Relaxed structures: SrVSbO6

The Sb and V atoms of SrVSbO6 were arranged in different patterns on the sites that they share. All patterns used one cell of 18 atoms with 4 of these sites, and the atoms and the lattice relaxed.

SrVSbO6 (P1), relaxed in r2SCAN (VASP):
18
Lattice="4.7825 -1.9203 -0.098 1.8901 1.9181 6.7791 -4.7819 -5.7596 0.0999" pbc="T T T"
O 1.349 -5.756 1.067
O 1.349 -1.917 1.066
O 3.682 -1.925 2.192
O -1.1 -3.845 2.291
V 1.983 -1.93 2.602
V -2.799 -3.849 2.701
O 1.595 -3.84 2.936
O 1.595 0 2.935
O 0.299 -5.761 3.737
O 0.299 -1.921 3.736
Sb 4.709 -1.921 4.043
Sb -0.073 -3.841 4.142
O 2.857 -1.916 4.496
O -1.925 -3.836 4.595
O 0.638 -3.84 5.891
O 0.638 0 5.89
Sr 1.905 -1.92 6.745
Sr -2.877 -3.84 6.844

SrVSbO6 (P1), relaxed in PBEsol (VASP):
18
Lattice="4.7917 -1.9217 -0.1144 1.8705 1.9219 6.7344 -4.7921 -5.7661 0.1145" pbc="T T T"
O 1.341 -5.766 1.036
O 1.341 -1.922 1.035
O 3.667 -1.922 2.159
O -1.124 -3.844 2.273
V 1.97 -1.923 2.575
V -2.822 -3.845 2.689
O 1.584 -3.844 2.901
O 1.584 0 2.901
O 0.302 -5.766 3.707
O 0.302 -1.922 3.707
Sb 4.704 -1.922 4.01
Sb -0.088 -3.844 4.125
O 2.841 -1.922 4.47
O -1.951 -3.844 4.584
O 0.636 -3.844 5.881
O 0.636 0 5.881
Sr 1.889 -1.922 6.705
Sr -2.902 -3.844 6.819

SrVSbO6 (P-1), P-1 order with 67% unlike pairs, relaxed in PBEsol (VASP):
{"group": "P-1", "cell": {"a": 5.165, "b": 7.249, "c": 7.527, "alpha": 69.23, "beta": 72.14, "gamma": 83.11}, "sites": [["O", "2i", 0.0559, 0.8361, 0.7344], ["O", "2i", 0.1626, 0.6731, 0.1662], ["O", "2i", 0.2229, 0.4385, 0.9379], ["O", "2i", 0.2657, 0.5572, 0.5803], ["O", "2i", 0.3123, 0.3346, 0.3196], ["O", "2i", 0.4395, 0.1313, 0.7644], ["Sb", "2i", 0.4561, 0.6099, 0.2837], ["Sr", "1a", 0, 0, 0], ["Sr", "1f", 0.5, 0, 0.5], ["V", "2i", 0.0486, 0.3934, 0.2041]]}

SrVSbO6 (P-1), P-1 order with 33% unlike pairs, relaxed in r2SCAN (VASP):
{"group": "P-1", "cell": {"a": 5.208, "b": 7.293, "c": 7.517, "alpha": 68.84, "beta": 70.95, "gamma": 82.61}, "sites": [["O", "2i", 0.01, 0.5742, 0.3253], ["O", "2i", 0.076, 0.332, 0.0941], ["O", "2i", 0.1926, 0.159, 0.4945], ["O", "2i", 0.3102, 0.8636, 0.9649], ["O", "2i", 0.4545, 0.6814, 0.4287], ["O", "2i", 0.4792, 0.4568, 0.1865], ["Sb", "2i", 0.2076, 0.6013, 0.038], ["Sr", "2i", 0.2385, 0.9907, 0.2395], ["V", "2i", 0.286, 0.3758, 0.4756]]}

SrVSbO6 (P-1), P-1 order with 33% unlike pairs, relaxed in PBEsol (VASP):
{"group": "P-1", "cell": {"a": 5.217, "b": 7.247, "c": 7.535, "alpha": 68.82, "beta": 70.87, "gamma": 82.81}, "sites": [["O", "2i", 0.0124, 0.5753, 0.3267], ["O", "2i", 0.0752, 0.3293, 0.0959], ["O", "2i", 0.1906, 0.1575, 0.4935], ["O", "2i", 0.3127, 0.8677, 0.9643], ["O", "2i", 0.4574, 0.6824, 0.4289], ["O", "2i", 0.4789, 0.4571, 0.1875], ["Sb", "2i", 0.2079, 0.6025, 0.0378], ["Sr", "2i", 0.2399, 0.9879, 0.2414], ["V", "2i", 0.2846, 0.3756, 0.475]]}
